Relaxed structures from a DFT study of interstitial P in BeO (P63mc)

They can include metastable forms and reference structures, such as a clean host or a free molecule. Learned potentials proposed many of the starting structures, and made any amorphous part.

A periodic cell (Be112O112P, net moment 1 μB), relaxed in r2SCAN with forces of up to 0.13 eV/Å left:
225
Lattice="-1.3454 11.6517 -4.3705 -9.4179 6.991 4.3705 9.4179 -2.3303 8.741" pbc="T T T"
Be -2.788 12.373 -2.752
O -1.349 8.546 -2.717
O -0.016 10.889 -2.72
Be -1.378 10.111 -2.195
P -2.346 12.627 -0.921
O 0.008 3.134 -0.571
O -4.089 9.977 -0.555
O -5.514 12.445 -0.555
O -1.344 5.435 -0.531
O -2.693 7.744 -0.529
O 0.002 7.763 -0.533
O -1.382 10.088 -0.505
O 1.344 10.097 -0.534
O -6.749 14.77 -0.53
Be 0.063 1.591 -0.082
Be -1.342 3.883 -0.01
Be -2.69 6.198 0.005
Be 0.001 6.21 0.004
Be -4.074 8.467 -0.002
Be -1.336 8.511 0.011
Be 1.344 8.548 0.001
Be -5.389 10.872 -0.001
Be 0.01 10.897 0.011
Be -6.814 13.213 -0.002
Be -8.088 15.546 0.002
Be -2.799 10.582 0.203
O -3.281 12.088 0.239
Be -4.343 13.259 0.203
O 0.111 1.619 1.519
O 1.383 3.915 1.637
O -6.721 8.545 1.643
O 4.027 8.552 1.638
O -8.069 10.881 1.642
O 2.685 10.885 1.639
O -4.039 3.881 1.657
O -1.342 3.865 1.654
O -5.388 6.197 1.654
O -2.689 6.196 1.656
O 0.006 6.201 1.656
O 2.698 6.232 1.655
O -4.053 8.499 1.659
O -1.327 8.499 1.661
O 1.344 8.545 1.652
O -5.371 10.881 1.663
O -0.003 10.871 1.66
O -9.433 13.211 1.651
O -6.775 13.215 1.656
O -1.297 13.233 1.668
O -8.089 15.548 1.652
O -5.411 15.578 1.66
O -2.671 10.679 1.819
O -4.195 13.321 1.819
Be -2.742 12.398 2.054
Be 1.407 0.796 2.165
Be -2.697 3.074 2.178
Be 2.717 3.123 2.187
Be 0.047 3.152 2.166
Be -4.037 5.429 2.188
Be -1.344 5.425 2.192
Be 4.046 5.447 2.178
Be 1.365 5.456 2.187
Be -5.389 7.746 2.188
Be -2.689 7.747 2.193
Be 0.01 7.748 2.192
Be 2.691 7.779 2.184
Be -6.724 10.101 2.178
Be 1.346 10.1 2.182
Be 4.022 10.099 2.155
Be -8.095 12.435 2.186
Be 0.018 12.421 2.208
Be -9.427 14.765 2.185
Be -6.745 14.772 2.189
Be -4.071 14.825 2.249
Be -8.084 17.098 2.188
Be -4.062 10.038 2.258
Be -1.309 10.035 2.252
Be -5.447 12.437 2.257
O 1.566 0.803 3.842
O 4.114 0.785 3.833
O 2.742 3.137 3.842
O 5.404 3.117 3.834
O 0.133 3.286 3.844
O -6.73 5.441 3.837
O -4.041 5.443 3.838
O -1.348 5.44 3.842
O 4.048 5.449 3.83
O 1.388 5.503 3.838
O -8.048 7.761 3.798
O -5.378 7.761 3.835
O -2.687 7.765 3.843
O 0.005 7.765 3.843
O 2.696 7.787 3.833
O 5.357 7.753 3.783
O -6.728 10.098 3.828
O 1.341 10.098 3.832
O 4.007 10.095 3.785
O -8.077 12.437 3.835
O -2.699 12.422 3.804
O 0.004 12.421 3.844
O -6.73 14.764 3.836
O -2.717 3.083 3.867
O -4.06 10.079 3.88
O -1.32 10.076 3.882
O -5.411 12.418 3.878
O -4.038 14.796 3.878
Be 6.721 8.468 4.256
Be 4.034 8.552 4.347
Be -4.033 13.204 4.347
Be -1.361 13.194 4.344
Be 4.042 -0.767 4.364
Be 2.826 1.578 4.383
Be 5.425 1.564 4.367
Be -4.06 3.91 4.381
Be -1.32 3.885 4.384
Be 4.071 3.902 4.369
Be 1.435 3.991 4.386
Be -8.073 6.218 4.358
Be -5.388 6.218 4.374
Be -2.69 6.214 4.374
Be 0.01 6.22 4.373
Be 2.716 6.249 4.372
Be 5.383 6.209 4.356
Be -6.711 8.549 4.359
Be -4.033 8.533 4.387
Be -1.339 8.533 4.39
Be 1.346 8.548 4.371
Be -8.06 10.889 4.36
Be -5.39 10.87 4.395
Be -2.69 10.876 4.354
Be 0.004 10.871 4.385
Be 2.675 10.876 4.359
Be -6.736 13.216 4.385
Be 1.342 13.2 4.374
Be -5.391 15.549 4.375
Be 0.394 1.782 4.462
O 6.69 8.431 5.855
O 5.263 10.901 5.859
O 6.73 -0.772 6.018
O 2.72 1.563 6.035
O 5.394 1.561 6.015
O -1.347 3.889 6.034
O 1.372 3.905 6.038
O 4.048 3.882 6.021
O 6.73 3.883 6.021
O -5.391 6.229 6.025
O -2.69 6.218 6.025
O 0.005 6.215 6.024
O 2.7 6.223 6.025
O 5.372 6.186 6.006
O -4.016 8.545 6.027
O -1.339 8.54 6.033
O 1.344 8.545 6.022
O 4.032 8.546 6.009
O -6.682 8.563 6.006
O -5.368 10.883 6.032
O -2.686 10.88 6.015
O -0.006 10.878 6.026
O 2.653 10.879 6.006
O -4.03 13.205 6.005
O -1.347 13.201 6.001
O 1.338 13.203 6.023
O -2.684 15.544 6.026
Be 6.736 0.795 6.531
Be 5.365 7.729 6.527
Be 3.99 10.106 6.528
Be -2.688 12.43 6.542
Be -1.332 14.749 6.525
Be -4.048 14.754 6.519
Be 4.052 0.781 6.56
Be 0.004 3.127 6.579
Be 2.707 3.111 6.566
Be 5.388 3.109 6.557
Be 8.07 3.111 6.556
Be -1.342 5.444 6.556
Be 4.033 5.425 6.552
Be 6.725 5.431 6.553
Be -4.048 5.46 6.559
Be 1.354 5.45 6.565
Be -5.355 7.779 6.556
Be -2.678 7.768 6.561
Be 0.004 7.767 6.558
Be 2.691 7.772 6.557
Be -4.021 10.104 6.553
Be -1.349 10.102 6.551
Be 1.325 10.099 6.553
Be -0.008 12.429 6.552
Be 2.679 12.429 6.554
O 8.073 -1.55 8.216
O 4.04 0.777 8.208
O 6.726 0.803 8.168
O -0.002 3.115 8.214
O 2.687 3.095 8.21
O 5.378 3.103 8.21
O -4.034 5.449 8.208
O -1.34 5.445 8.208
O 1.344 5.44 8.21
O 4.012 5.396 8.203
O -2.665 7.77 8.207
O 0.006 7.766 8.206
O 2.681 7.763 8.207
O -1.353 10.102 8.202
O 1.299 10.098 8.202
O -2.686 12.435 8.199
O -0.006 12.43 8.206
O -1.325 14.745 8.164
Be 6.656 -0.739 8.632
Be 5.38 1.558 8.742
Be 1.348 3.882 8.736
Be 4.025 3.861 8.745
Be -2.684 6.22 8.735
Be 0.003 6.217 8.738
Be 2.689 6.21 8.737
Be 1.342 8.546 8.736
Be -1.333 8.551 8.732
Be -2.684 10.883 8.738
Be -0.024 10.879 8.74
Be -1.343 13.204 8.736
Be -1.342 3.897 8.75
O 1.352 3.882 10.378
O 0.004 6.218 10.391
O -1.338 8.555 10.377
Be 2.688 3.1 10.925
Be -1.342 5.443 10.91
Be 1.359 5.432 10.902
Be 0.005 7.783 10.904

A periodic cell (Be112O112P, charge +2, net moment 1 μB), relaxed in r2SCAN:
225
Lattice="-1.3454 11.6517 -4.3705 -9.4179 6.991 4.3705 9.4179 -2.3303 8.741" pbc="T T T"
O -1.325 8.491 -2.722
O 0.012 10.875 -2.729
Be -1.354 10.021 -2.226
P -2.043 12.383 -1.81
O -4.015 10.104 -0.553
O -0.002 3.109 -0.515
O -1.342 5.439 -0.524
O -2.694 7.763 -0.534
O 0.003 7.762 -0.531
O -1.358 10.086 -0.537
O 1.339 10.1 -0.537
O -5.358 12.439 -0.542
O -6.721 14.756 -0.533
O -2.575 12.61 -0.33
Be 0.038 1.588 -0.064
Be -1.345 3.904 0.005
Be -2.695 6.211 0.005
Be 0.005 6.214 0.007
Be -4.046 8.512 0.008
Be -1.339 8.504 0.007
Be 1.346 8.539 0
Be -5.379 10.878 0.004
Be 0.015 10.857 0.032
Be -6.741 13.208 0.008
Be -8.068 15.527 -0.001
Be -2.688 10.704 0.104
Be -4.115 13.291 0.061
O 2.702 6.236 1.646
O 1.336 8.548 1.648
O 4.019 8.547 1.623
O -5.376 10.875 1.649
O 2.676 10.878 1.641
O -6.722 13.2 1.649
O -4.054 3.91 1.653
O -1.34 3.879 1.668
O 1.391 3.955 1.663
O -5.384 6.224 1.661
O -2.693 6.22 1.656
O -0.001 6.22 1.66
O -6.732 8.549 1.666
O -1.349 8.547 1.652
O -4.037 8.55 1.651
O -8.069 10.865 1.661
O -2.691 10.871 1.669
O -0.009 10.876 1.662
O -9.409 13.188 1.656
O -4.037 13.214 1.667
O -8.067 15.526 1.65
O -5.375 15.535 1.653
O 0.253 1.764 1.755
O -1.302 13.238 1.751
Be 4.003 10.087 2.147
Be 1.588 0.737 2.241
Be -2.728 3.132 2.17
Be 2.727 3.135 2.201
Be 4.037 5.437 2.18
Be -4.043 5.454 2.194
Be -1.356 5.465 2.197
Be 1.371 5.493 2.194
Be -5.382 7.77 2.191
Be -2.693 7.77 2.195
Be -0.004 7.772 2.193
Be 2.679 7.775 2.172
Be -6.726 10.1 2.192
Be -4.052 10.091 2.212
Be -1.336 10.087 2.218
Be 1.339 10.093 2.19
Be -8.068 12.423 2.188
Be -5.388 12.424 2.199
Be -2.686 12.437 2.218
Be 0.033 12.417 2.243
Be -9.403 14.73 2.188
Be -6.721 14.753 2.183
Be -4.036 14.772 2.21
Be -8.047 17.059 2.185
Be 0.066 3.317 2.255
O 5.311 7.71 3.748
O 4.055 0.778 3.842
O -2.69 3.119 3.826
O 5.386 3.104 3.842
O -6.717 5.437 3.842
O -4.034 5.445 3.843
O -1.347 5.445 3.846
O 4.017 5.418 3.831
O 1.35 5.461 3.848
O -5.377 7.769 3.84
O -2.691 7.769 3.841
O -0.01 7.769 3.841
O 2.666 7.765 3.829
O -6.726 10.1 3.847
O -4.038 10.097 3.845
O -1.352 10.095 3.848
O 1.323 10.093 3.836
O 3.981 10.085 3.785
O -8.07 12.433 3.837
O -5.384 12.426 3.836
O -2.689 12.425 3.841
O -6.73 14.76 3.827
O -4.034 14.761 3.849
O 1.394 0.798 3.889
O 2.698 3.111 3.852
O 0.04 3.171 3.892
O -8.08 7.771 3.861
O 0.008 12.421 3.865
Be 6.724 8.275 4.193
Be 3.99 8.52 4.316
Be 4.038 -0.776 4.369
Be 2.761 1.577 4.412
Be 5.398 1.555 4.374
Be -4.048 3.904 4.374
Be -1.349 3.918 4.404
Be 1.39 3.942 4.412
Be 4.044 3.878 4.38
Be -8.053 6.199 4.353
Be -5.374 6.216 4.376
Be -2.692 6.223 4.381
Be -0.003 6.226 4.384
Be 2.688 6.219 4.376
Be 5.35 6.158 4.361
Be -4.026 8.544 4.378
Be -1.349 8.542 4.384
Be 1.326 8.542 4.374
Be -6.694 8.555 4.37
Be -8.05 10.902 4.377
Be -5.375 10.879 4.379
Be -2.692 10.871 4.383
Be -0.012 10.867 4.389
Be 2.638 10.874 4.37
Be -6.723 13.212 4.367
Be -4.038 13.197 4.367
Be -1.343 13.199 4.38
Be 1.343 13.208 4.39
Be -5.391 15.536 4.356
Be -2.695 15.539 4.383
Be 0.185 1.712 4.581
Be 6.084 9.697 5.571
O 6.596 8.154 5.769
O 5.135 10.929 5.874
O 5.38 1.55 6.019
O 2.701 1.552 6.045
O -1.343 3.887 6.045
O 4.021 3.855 6.03
O 6.73 3.858 6.025
O 5.324 6.104 6.022
O -5.373 6.213 6.03
O -2.686 6.214 6.033
O -0.004 6.213 6.036
O 2.683 6.213 6.03
O -4.006 8.545 6.027
O -1.34 8.54 6.033
O 1.34 8.538 6.028
O 4.041 8.543 5.994
O -6.642 8.556 6.029
O -5.367 10.88 6.025
O -2.689 10.871 6.027
O -0.018 10.867 6.031
O 2.619 10.874 6.025
O -4.037 13.19 6.003
O -1.345 13.193 6.017
O 1.338 13.211 6.033
O 6.726 -0.78 6.051
O 1.355 3.898 6.054
O -2.697 15.536 6.054
Be 6.728 0.806 6.528
Be 5.305 7.614 6.534
Be -4.078 14.732 6.5
Be -1.315 14.735 6.518
Be 4.043 0.773 6.565
Be 0.01 3.149 6.622
Be 2.693 3.101 6.585
Be 5.377 3.101 6.559
Be 8.079 3.102 6.56
Be -4.027 5.437 6.56
Be -1.346 5.447 6.572
Be 3.999 5.386 6.568
Be 6.719 5.393 6.551
Be 1.341 5.451 6.577
Be -5.313 7.767 6.563
Be -2.673 7.767 6.565
Be -0.002 7.763 6.567
Be 2.669 7.757 6.557
Be -4.024 10.1 6.562
Be -1.352 10.092 6.564
Be 1.306 10.089 6.566
Be 3.919 10.108 6.56
Be -2.692 12.42 6.551
Be -0.001 12.416 6.558
Be 2.67 12.437 6.558
O 4.035 0.776 8.217
O 6.714 0.833 8.176
O 0 3.122 8.247
O 2.687 3.107 8.226
O 5.372 3.121 8.21
O -4.035 5.441 8.211
O -1.346 5.439 8.23
O 1.343 5.448 8.229
O 4.024 5.436 8.22
O -2.681 7.763 8.22
O 0.007 7.761 8.223
O 2.706 7.773 8.207
O -1.342 10.091 8.214
O 1.35 10.086 8.215
O -2.694 12.42 8.208
O 0.014 12.406 8.207
O -1.296 14.706 8.155
O 8.026 -1.589 8.406
Be 6.542 -0.648 8.617
Be 5.353 1.593 8.745
Be -2.693 6.216 8.741
Be -1.336 8.544 8.743
Be 1.351 8.54 8.749
Be -2.686 10.86 8.744
Be 0.005 10.858 8.747
Be -1.324 13.148 8.734
Be 1.354 3.894 8.758
Be 4.029 3.887 8.756
Be -0.002 6.216 8.753
Be 2.69 6.219 8.754
O 1.355 3.892 10.401
O -0.019 6.203 10.442
O -1.336 8.542 10.395
Be 2.699 3.108 10.933
Be -1.366 5.425 10.88
Be 1.353 5.434 10.929
Be 0.001 7.778 10.926

A periodic cell (Be112O112P, charge +4, net moment 1 μB), relaxed in r2SCAN:
225
Lattice="-1.3454 11.6517 -4.3705 -9.4179 6.991 4.3705 9.4179 -2.3303 8.741" pbc="T T T"
O -1.351 8.548 -2.728
O -2.7 10.874 -2.724
O -0.012 10.877 -2.727
O -4.044 13.202 -2.726
Be -1.369 10.097 -2.198
Be -2.702 12.42 -2.196
O 0.001 3.101 -0.551
O -1.344 5.432 -0.554
O -0.005 7.768 -0.556
O -2.695 7.776 -0.548
O -4.044 10.098 -0.541
O -1.356 10.099 -0.543
O 1.312 10.086 -0.531
O -5.385 12.426 -0.539
O -2.69 12.422 -0.541
O -6.72 14.765 -0.545
Be -2.691 6.218 -0.09
Be 0.016 6.218 -0.054
Be -0.009 1.551 -0.005
Be -1.343 3.861 -0.045
Be 1.323 8.519 -0.001
Be -4.053 8.555 -0.04
Be -1.342 8.552 -0.041
Be -5.387 10.87 -0.01
Be -2.703 10.868 -0.011
Be -0.042 10.87 0.005
Be -6.735 13.181 -0.012
Be -4.036 13.158 -0.007
Be -1.35 13.184 -0.006
Be -5.382 15.385 0.004
Be -8.081 15.529 -0.008
Be -9.443 17.867 -0.01
Be 2.54 10.798 0.127
O -0.01 1.551 1.644
O -4.034 3.885 1.639
O -1.345 3.864 1.604
O 1.336 3.892 1.638
O -5.378 6.216 1.645
O -2.69 6.212 1.587
O 0.013 6.221 1.6
O 2.687 6.222 1.639
O -6.725 8.541 1.646
O -4.037 8.539 1.646
O -1.35 8.539 1.639
O 1.337 8.546 1.645
O 4.03 8.551 1.646
O -8.078 10.87 1.636
O -5.383 10.872 1.645
O -2.697 10.871 1.645
O -9.423 13.203 1.638
O -6.733 13.196 1.638
O -4.035 13.205 1.644
O -1.351 13.209 1.64
O -8.075 15.536 1.645
O -5.394 15.5 1.626
O -0.013 10.873 1.65
O 2.667 10.872 1.682
Be -1.313 5.415 1.949
Be -4.044 5.431 1.979
Be -2.692 7.773 1.975
Be -2.687 3.087 2.145
Be 0.007 7.765 2.147
Be 1.307 0.773 2.174
Be 0.003 3.096 2.156
Be 2.672 3.139 2.172
Be 1.354 5.44 2.155
Be 4.032 5.457 2.178
Be -5.394 7.774 2.152
Be 2.683 7.765 2.188
Be -6.73 10.102 2.167
Be -4.041 10.109 2.164
Be -1.359 10.106 2.169
Be 1.311 10.086 2.216
Be 4.024 10.083 2.223
Be -8.078 12.417 2.167
Be -5.386 12.419 2.176
Be -2.692 12.421 2.181
Be -0.011 12.426 2.184
Be -6.773 14.711 2.185
Be -4.03 14.725 2.197
Be -9.435 14.754 2.164
Be -8.143 17.067 2.189
O -1.332 5.43 3.64
O 4.12 0.726 3.79
O 1.356 0.771 3.828
O -2.683 3.095 3.822
O -0.001 3.101 3.824
O 2.693 3.099 3.826
O 5.372 3.143 3.841
O -6.71 5.44 3.831
O 1.345 5.437 3.822
O 4.031 5.448 3.828
O -3.935 5.481 3.84
O -8.078 7.764 3.826
O -5.388 7.771 3.845
O 0.01 7.763 3.823
O 2.69 7.77 3.831
O 5.379 7.771 3.832
O -6.73 10.105 3.822
O -4.032 10.081 3.833
O -1.353 10.086 3.829
O 1.334 10.098 3.845
O 4.029 10.096 3.841
O -8.069 12.427 3.814
O -5.38 12.43 3.827
O -2.694 12.424 3.831
O -0.003 12.43 3.826
O -6.728 14.766 3.828
O -4.044 14.77 3.831
O -2.678 7.649 3.85
P -2.579 6.141 4.347
Be -6.783 8.576 4.334
Be 2.631 1.586 4.382
Be -1.328 3.746 4.378
Be 1.345 3.883 4.364
Be 4.016 3.923 4.375
Be 2.708 6.224 4.365
Be 5.381 6.225 4.367
Be -5.491 6.268 4.378
Be 0.123 6.262 4.377
Be 4.04 8.542 4.375
Be 6.723 8.538 4.373
Be -4.138 8.609 4.381
Be -1.221 8.615 4.379
Be 1.381 8.56 4.374
Be -8.08 10.88 4.35
Be -5.398 10.892 4.359
Be -2.693 10.886 4.369
Be 0.007 10.897 4.372
Be 2.688 10.875 4.378
Be 5.379 10.863 4.371
Be -6.73 13.192 4.361
Be -4.036 13.191 4.372
Be -1.346 13.199 4.369
Be -5.39 15.46 4.409
Be -2.675 15.493 4.397
Be 5.37 1.722 4.493
O 2.694 1.549 5.999
O 5.368 1.568 6.048
O -1.368 3.913 6
O 1.336 3.885 6.01
O 4.026 3.89 6.017
O 6.72 3.888 6.02
O -5.412 6.216 6.023
O -0.043 6.214 6
O 2.675 6.217 6.011
O 5.371 6.218 6.014
O 1.339 8.542 6.017
O 4.028 8.545 6.017
O -6.767 8.567 5.997
O -4.056 8.569 6.025
O -1.324 8.572 6
O -5.393 10.885 6.014
O -2.696 10.88 6.021
O -0.001 10.887 6.017
O 2.687 10.877 6.019
O -4.04 13.212 6.015
O -1.345 13.208 6.015
O 1.348 13.21 6.017
O -2.69 15.533 6.025
O 6.733 -0.786 6.059
O -2.889 6.329 6.296
Be -5.491 7.829 6.443
Be 8.073 3.114 6.539
Be -4.169 5.288 6.519
Be 4.029 5.45 6.544
Be 6.718 5.454 6.533
Be 5.373 7.772 6.546
Be -2.632 7.956 6.518
Be 4.03 10.092 6.549
Be 2.679 12.421 6.536
Be 4.015 0.783 6.585
Be 6.73 0.784 6.579
Be 0.016 3.094 6.559
Be 2.687 3.113 6.551
Be 5.369 3.141 6.571
Be -1.305 5.409 6.623
Be 1.362 5.427 6.557
Be 0.027 7.775 6.568
Be 2.695 7.77 6.554
Be 1.346 10.104 6.552
Be -4.054 10.171 6.563
Be -1.332 10.162 6.561
Be 0 12.442 6.551
Be -2.691 12.45 6.553
Be -4.033 14.756 6.567
Be -1.34 14.754 6.555
Be -3.983 6.959 7.686
O 8.073 -1.559 8.215
O 4.027 0.777 8.208
O 6.719 0.771 8.198
O -0.006 3.102 8.197
O 2.684 3.107 8.195
O 5.37 3.111 8.205
O -1.326 5.421 8.23
O 1.342 5.439 8.196
O 4.028 5.441 8.196
O -4.079 5.49 8.23
O -2.761 7.776 8.231
O -0.021 7.764 8.2
O 2.683 7.767 8.201
O -1.355 10.098 8.202
O 1.339 10.097 8.198
O -2.689 12.439 8.2
O 0.004 12.434 8.2
O -1.343 14.76 8.2
Be 5.375 1.54 8.713
Be 2.682 1.558 8.739
Be 1.343 3.88 8.737
Be 4.013 3.896 8.708
Be 2.69 6.22 8.731
Be 1.355 8.548 8.736
Be -2.682 10.916 8.747
Be 0.009 10.887 8.735
Be -1.346 13.213 8.734
Be 0.039 6.215 8.763
Be -1.289 8.589 8.774
Be -2.545 6.125 8.897
O 1.349 3.882 10.384
O 0.001 6.209 10.391
O -1.353 8.539 10.382
Be 2.681 3.102 10.907
Be 1.348 5.431 10.917
Be 0.01 7.76 10.923
Be -1.317 5.416 10.967

A periodic cell (Be52O52P, charge -1), relaxed in r2SCAN with forces of up to 0.14 eV/Å left:
105
Lattice="6.7271 6.991 0 -2.6908 9.3213 0 4.0363 2.3303 8.741" pbc="T T T"
Be 0.001 6.231 0.018
Be -1.318 8.539 0.021
Be 4.042 8.541 0.027
Be 1.365 8.555 0.01
Be 0.014 10.861 0.009
Be 2.698 10.876 0.028
Be 4.03 13.223 0.027
O 2.58 6.251 1.478
O 1.319 13.092 1.472
O 1.354 3.894 1.622
O -0.027 6.232 1.648
O 5.459 6.246 1.562
O 6.76 8.566 1.641
O 0.016 10.851 1.64
Be 3.928 5.382 1.721
O -1.315 8.545 1.653
O 4.051 8.527 1.674
O 1.368 8.55 1.655
O 2.705 10.869 1.664
O 5.392 10.878 1.655
O 4.014 13.215 1.67
Be 2.699 3.084 2.147
Be 1.32 5.459 2.15
Be 2.714 7.727 2.206
Be 0.025 7.779 2.192
Be 5.419 7.781 2.195
Be -1.326 10.1 2.177
Be 1.367 10.095 2.192
Be 4.052 10.092 2.195
Be 6.753 10.118 2.183
Be 2.659 12.447 2.212
Be 5.366 12.432 2.186
Be 4.066 14.765 2.2
P 4.312 5.553 3.552
O 2.695 3.017 3.785
O 1.238 5.502 3.786
O 0.056 7.792 3.845
O 8.12 7.776 3.837
O 5.54 7.931 3.849
O 1.369 10.099 3.844
O 4.081 10.073 3.839
O 6.793 10.169 3.837
O 5.361 12.431 3.831
O 4.247 14.786 3.849
O 2.667 7.818 3.875
O 2.735 12.312 3.868
Be 1.436 3.96 4.365
Be 4.087 8.522 4.374
Be 1.364 8.588 4.39
Be 6.828 8.651 4.376
Be 2.748 10.816 4.388
Be 0.02 10.855 4.36
Be 5.412 10.885 4.36
Be 4.02 13.216 4.368
Be 6.669 13.222 4.355
Be 5.49 15.56 4.384
Be 4.031 3.673 4.497
Be 2.437 6.323 4.543
Be 5.726 6.415 4.455
O 3.303 5.069 4.771
O 5.428 6.244 6.038
O 4.056 8.547 6.031
O 9.419 8.539 6.027
O 1.331 8.605 6.035
O 6.765 8.579 6.035
O 2.747 10.821 6.041
O 5.407 10.884 6.015
O 8.113 10.916 6.036
O 4.044 13.194 6.024
O 6.693 13.216 6.019
O 5.402 15.547 6.039
O 4.121 3.667 6.179
O 2.513 6.406 6.222
Be 3.96 5.408 6.361
Be 6.764 10.138 6.541
Be 4.035 14.739 6.549
Be 6.749 14.766 6.55
Be 2.71 3.086 6.599
Be 5.385 7.777 6.553
Be 8.088 7.773 6.551
Be 2.668 7.869 6.639
Be 1.362 10.121 6.56
Be 4.081 10.084 6.561
Be 2.757 12.357 6.619
Be 5.382 12.436 6.554
Be 8.031 12.47 6.63
O 4.025 5.436 8.182
O 6.711 5.409 8.166
O 5.358 7.767 8.169
O 8.076 7.766 8.206
O 4.068 10.103 8.214
O 6.737 10.129 8.176
O 9.411 10.104 8.225
O 5.396 12.433 8.21
O 6.757 14.745 8.18
O 8.095 17.099 8.2
O 2.691 7.822 8.271
O 2.732 12.402 8.252
O 8.057 12.42 8.261
Be 6.672 8.578 8.641
Be 5.379 15.467 8.641
Be 4.054 3.899 8.719
Be 5.363 6.203 8.695
Be 9.463 8.567 8.706
Be 9.43 13.212 8.726

A periodic cell (Be52O52P, charge +1), relaxed in r2SCAN with forces of up to 0.23 eV/Å left:
105
Lattice="6.7271 6.991 0 -2.6908 9.3213 0 4.0363 2.3303 8.741" pbc="T T T"
Be -0.007 10.88 0.014
Be 2.674 10.886 0.018
Be 4.025 13.225 0.006
Be 3.905 5.551 1.444
O 2.494 6.293 1.46
O 5.556 6.301 1.504
O 1.329 3.913 1.645
O 4.006 3.905 1.615
O -0.064 6.237 1.639
O 4.027 8.538 1.645
O -1.293 8.569 1.636
O 1.348 8.583 1.648
O 6.755 8.594 1.635
O 5.362 10.883 1.649
O 0.003 10.897 1.653
O 2.678 10.907 1.666
O 4.008 13.233 1.658
Be 5.43 7.841 2.104
Be 2.655 3.113 2.193
Be 1.262 5.464 2.152
Be 0.02 7.786 2.178
Be 2.662 7.767 2.151
Be -1.331 10.115 2.172
Be 1.34 10.12 2.189
Be 4.02 10.109 2.179
Be 6.717 10.129 2.176
Be 5.344 12.434 2.18
Be 2.671 12.459 2.189
Be 4.136 14.776 2.162
P 4.376 5.777 3.328
O 2.622 3.009 3.842
O 1.175 5.451 3.81
O 2.694 7.711 3.841
O 0.062 7.777 3.838
O 5.425 7.828 3.81
O 8.074 7.755 3.839
O 1.348 10.097 3.847
O 4.012 10.091 3.828
O 6.706 10.109 3.831
O 5.318 12.411 3.83
O 4.277 14.746 3.848
O 2.634 12.475 3.856
O 3.422 5.129 4.335
Be 1.307 3.896 4.361
Be 1.36 8.561 4.376
Be 4.027 8.552 4.374
Be 6.775 8.601 4.37
Be -0.025 10.831 4.378
Be 2.69 10.872 4.373
Be 5.355 10.876 4.361
Be 4.032 13.212 4.388
Be 6.625 13.21 4.363
Be 5.511 15.546 4.391
Be 2.34 6.255 4.541
Be 5.825 6.314 4.473
Be 3.929 3.642 4.552
O 5.41 6.215 6.012
O 4.02 8.544 6.005
O 9.397 8.538 6.047
O 1.338 8.56 6.017
O 6.727 8.556 6.024
O 2.696 10.875 6.013
O 5.364 10.886 6.005
O 8.065 10.902 6.013
O 4.018 13.211 6.032
O 6.685 13.22 6.024
O 4.034 3.797 6.136
O 2.588 6.272 6.134
O 5.391 15.557 6.055
Be 4.001 5.431 6.532
Be 5.35 7.774 6.532
Be 1.355 10.102 6.54
Be 4.036 10.101 6.547
Be 6.711 10.136 6.524
Be 2.654 3.107 6.59
Be 2.664 7.804 6.6
Be 8.063 7.778 6.565
Be 2.702 12.407 6.6
Be 5.359 12.437 6.561
Be 8.011 12.44 6.614
Be 4.043 14.744 6.582
Be 6.732 14.764 6.563
O 5.322 7.767 8.146
O 6.713 5.445 8.207
O 4.024 5.456 8.194
O 2.665 7.793 8.228
O 4.042 10.108 8.194
O 6.704 10.146 8.153
O 9.399 10.133 8.203
O 2.699 12.433 8.228
O 8.039 12.436 8.238
O 5.368 12.451 8.21
O 6.723 14.769 8.207
O 8.101 17.095 8.168
O 8.054 7.797 8.303
Be 6.576 8.626 8.615
Be 4.045 3.915 8.721
Be 5.356 6.229 8.728
Be 3.996 8.563 8.739
Be 9.518 8.603 8.654
Be 2.714 10.886 8.737
Be 5.367 10.909 8.734
Be 8.048 10.89 8.736
Be 9.4 13.22 8.738
Be 5.373 15.483 8.694
